Relaxed structures: ScAg2InO4

In ScAg2InO4, every Sc atom was replaced by Al or La. Each began in the structure of ScAg2InO4, and the atoms and the lattice relaxed within its symmetry.

ScAg2InO4 (P-3m1), relaxed in r2SCAN (our DFT code):
{"group": "P-3m1", "cell": {"a": 3.243, "c": 12.525}, "sites": [["Ag", "2d", "1/3", "2/3", 0.246], ["In", "1b", 0, 0, 0.5], ["O", "2d", "1/3", "2/3", 0.0805], ["O", "2d", "1/3", "2/3", 0.4126], ["Sc", "1a", 0, 0, 0]]}

ScAg2InO4 (P-3m1), relaxed in rMS-RPBEl (VASP):
{"group": "P-3m1", "cell": {"a": 3.295, "c": 12.567}, "sites": [["Ag", "2d", "1/3", "2/3", 0.2459], ["In", "1b", 0, 0, 0.5], ["O", "2d", "1/3", "2/3", 0.0805], ["O", "2d", "1/3", "2/3", 0.4125], ["Sc", "1a", 0, 0, 0]]}

ScAg2InO4 (P-3m1), relaxed in LDA (CP2K):
{"group": "P-3m1", "cell": {"a": 3.205, "c": 12.364}, "sites": [["Ag", "2d", "1/3", "2/3", 0.2448], ["In", "1b", 0, 0, 0.5], ["O", "2d", "1/3", "2/3", 0.0799], ["O", "2d", "1/3", "2/3", 0.4109], ["Sc", "1a", 0, 0, 0]]}

AlAg2InO4 (P-3m1), relaxed in r2SCAN (our DFT code):
{"group": "P-3m1", "cell": {"a": 3.071, "c": 12.557}, "sites": [["Ag", "2d", "1/3", "2/3", 0.2396], ["Al", "1a", 0, 0, 0], ["In", "1b", 0, 0, 0.5], ["O", "2d", "1/3", "2/3", 0.0721], ["O", "2d", "1/3", "2/3", 0.406]]}

AlAg2InO4 (P-3m1), relaxed in PBEsol (our DFT code):
{"group": "P-3m1", "cell": {"a": 3.069, "c": 12.477}, "sites": [["Ag", "2d", "1/3", "2/3", 0.2393], ["Al", "1a", 0, 0, 0], ["In", "1b", 0, 0, 0.5], ["O", "2d", "1/3", "2/3", 0.0725], ["O", "2d", "1/3", "2/3", 0.405]]}

AlAg2InO4 (P-3m1), relaxed in rMS-RPBEl (VASP):
{"group": "P-3m1", "cell": {"a": 3.106, "c": 12.624}, "sites": [["Ag", "2d", "1/3", "2/3", 0.2392], ["Al", "1a", 0, 0, 0], ["In", "1b", 0, 0, 0.5], ["O", "2d", "1/3", "2/3", 0.072], ["O", "2d", "1/3", "2/3", 0.4054]]}

AlAg2InO4 (P-3m1), relaxed in LDA (CP2K):
{"group": "P-3m1", "cell": {"a": 3.043, "c": 12.429}, "sites": [["Ag", "2d", "1/3", "2/3", 0.2387], ["Al", "1a", 0, 0, 0], ["In", "1b", 0, 0, 0.5], ["O", "2d", "1/3", "2/3", 0.0721], ["O", "2d", "1/3", "2/3", 0.4043]]}

LaAg2InO4 (P-3m1), relaxed in PBEsol (our DFT code):
{"group": "P-3m1", "cell": {"a": 3.565, "c": 12.324}, "sites": [["Ag", "2d", "1/3", "2/3", 0.2578], ["In", "1b", 0, 0, 0.5], ["La", "1a", 0, 0, 0], ["O", "2d", "1/3", "2/3", 0.0937], ["O", "2d", "1/3", "2/3", 0.424]]}

LaAg2InO4 (P-3m1), relaxed in rMS-RPBEl (VASP):
{"group": "P-3m1", "cell": {"a": 3.615, "c": 12.492}, "sites": [["Ag", "2d", "1/3", "2/3", 0.2574], ["In", "1b", 0, 0, 0.5], ["La", "1a", 0, 0, 0], ["O", "2d", "1/3", "2/3", 0.0928], ["O", "2d", "1/3", "2/3", 0.4238]]}

LaAg2InO4 (P-3m1), relaxed in LDA (CP2K):
{"group": "P-3m1", "cell": {"a": 3.548, "c": 12.26}, "sites": [["Ag", "2d", "1/3", "2/3", 0.2583], ["In", "1b", 0, 0, 0.5], ["La", "1a", 0, 0, 0], ["O", "2d", "1/3", "2/3", 0.094], ["O", "2d", "1/3", "2/3", 0.4246]]}

AlAg2InO4 (P-3m1), held on the lattice of ScAg2InO4, relaxed in r2SCAN (our DFT code):
{"group": "P-3m1", "cell": {"a": 3.243, "c": 12.526}, "sites": [["Ag", "2d", "1/3", "2/3", 0.2409], ["Al", "1a", 0, 0, 0], ["In", "1b", 0, 0, 0.5], ["O", "2d", "1/3", "2/3", 0.0706], ["O", "2d", "1/3", "2/3", 0.4104]]}

AlAg2InO4 (P-3m1), held on the lattice of ScAg2InO4, relaxed in PBEsol (our DFT code):
{"group": "P-3m1", "cell": {"a": 3.235, "c": 12.416}, "sites": [["Ag", "2d", "1/3", "2/3", 0.2404], ["Al", "1a", 0, 0, 0], ["In", "1b", 0, 0, 0.5], ["O", "2d", "1/3", "2/3", 0.0709], ["O", "2d", "1/3", "2/3", 0.4093]]}

AlAg2InO4 (P-3m1), held on the lattice of ScAg2InO4, relaxed in rMS-RPBEl (VASP):
{"group": "P-3m1", "cell": {"a": 3.295, "c": 12.567}, "sites": [["Ag", "2d", "1/3", "2/3", 0.2407], ["Al", "1a", 0, 0, 0], ["In", "1b", 0, 0, 0.5], ["O", "2d", "1/3", "2/3", 0.0704], ["O", "2d", "1/3", "2/3", 0.4104]]}

AlAg2InO4 (P-3m1), held on the lattice of ScAg2InO4, relaxed in LDA (CP2K):
{"group": "P-3m1", "cell": {"a": 3.205, "c": 12.364}, "sites": [["Ag", "2d", "1/3", "2/3", 0.2401], ["Al", "1a", 0, 0, 0], ["In", "1b", 0, 0, 0.5], ["O", "2d", "1/3", "2/3", 0.0707], ["O", "2d", "1/3", "2/3", 0.4088]]}
